Relaxed structures: Mn2HgSn

Biaxial strain was applied to Mn2HgSn in the (100) plane. Positive strain is tensile. Indices refer to the conventional cell of the ordered crystal (Pmmm). On the tetragonal axes of the simpler crystal in which Sn and Hg aren't told apart, (100) is of the type {100}. The atoms and the rest of the lattice relaxed, so that the only stress is the imposed one.

Mn2HgSn (Pmmm), +1.5% biaxial strain in the (100) plane, spin-polarized, relaxed in PBE:
{"group": "Pmmm", "cell": {"a": 3.067, "b": 3.832, "c": 6.22}, "sites": [["Hg", "1a", 0, 0, 0], ["Mn", "2t", 0.5, 0.5, 0.2551], ["Sn", "1c", 0, 0, 0.5]]}

Mn2HgSn (Pmmm), +3% biaxial strain in the (100) plane, spin-polarized, relaxed in PBE:
{"group": "Pmmm", "cell": {"a": 3.023, "b": 3.889, "c": 6.312}, "sites": [["Hg", "1a", 0, 0, 0], ["Mn", "2t", 0.5, 0.5, 0.2544], ["Sn", "1c", 0, 0, 0.5]]}

Mn2HgSn (Pmmm), +4.5% biaxial strain in the (100) plane, spin-polarized, relaxed in PBE:
{"group": "Pmmm", "cell": {"a": 2.993, "b": 3.945, "c": 6.404}, "sites": [["Hg", "1a", 0, 0, 0], ["Mn", "2t", 0.5, 0.5, 0.2534], ["Sn", "1c", 0, 0, 0.5]]}

Mn2HgSn (Pmmm), +4.5% biaxial strain in the (100) plane, other dimensions held, spin-polarized, relaxed in PBE:
{"group": "Pmmm", "cell": {"a": 3.118, "b": 3.945, "c": 6.404}, "sites": [["Hg", "1a", 0, 0, 0], ["Mn", "2t", 0.5, 0.5, 0.252], ["Sn", "1c", 0, 0, 0.5]]}
